HfTi3Ni4Si4 (P-43m)

This crystal was modelled from TiNiSi (F-43m; itself made from NiSi2 by substitution) by replacing 25% of the Ti by Hf in an ordered pattern.

How was it computed?
Structure relaxed by PBEsol in the program VASP. Also run on that structure: G0W0@PBEsol (VASP). Relaxed separately: the machine-learned potential MACE-MPA-0.

Computing times, on virtual CPUs of a shared Intel Xeon server
Method | k-points | One run
PBEsol (VASP) | 5×5×5 | not given
rSCAN (GPAW) | 5×5×5 | 8.5 min on 2 CPUs
G0W0@PBEsol (VASP) | 2×2×2 | not given
MACE-MPA-0 | n/a | under 1 s on 1 CPU
One run is the wall time to compute the 12-atom cell from scratch, at fixed geometry with those k-points, plus any analysis of its bands, orbitals and charges, which differs between methods.

The G0W0@PBEsol gap is rough, as its k-mesh is coarse. The properties listed below are for a state with no moment on Ni.

Where are the atoms?
The crystal is cubic (P-43m). Its primitive cell in POSCAR format:
HfTi3Ni4Si4
1.0
0 0 5.5712
5.5712 0 0
0 5.5712 0
Si Hf Ti Ni
4 1 3 4
Direct
0.25 0.25 0.25
0.25 0.75 0.75
0.75 0.25 0.75
0.75 0.75 0.25
0.75 0.75 0.75
0.75 0.25 0.25
0.25 0.75 0.25
0.25 0.25 0.75
0.005 0.005 0.005
0.005 0.495 0.495
0.495 0.005 0.495
0.495 0.495 0.005

What is known of its stability?
At 0 K, PBEsol finds no imaginary vibration at the zone centre. Its PBEsol energy of mixing from TiNiSi and HfNiSi in the F-43m structure is +11 meV/atom.

What does the calculation predict?
Band gap (eV): PBEsol gives 0.74, G0W0@PBEsol gives 1.06
Formation energy (eV/atom): PBEsol gives −0.817, MACE-MPA-0 gives −0.724
Volume per atom (Å³): PBEsol gives 14.41, MACE-MPA-0 gives 14.83
Bulk modulus (GPa): PBEsol gives 169, MACE-MPA-0 gives 149
Harmonic-mean electron mass (m_e): PBEsol gives 0.774
Harmonic-mean hole mass (m_e): PBEsol gives 1.05

In PBEsol the gap is nearly direct in this ordered cell; the valence edge is mainly Ti d and Ni p; the conduction edge is mainly Ni d and Ti d.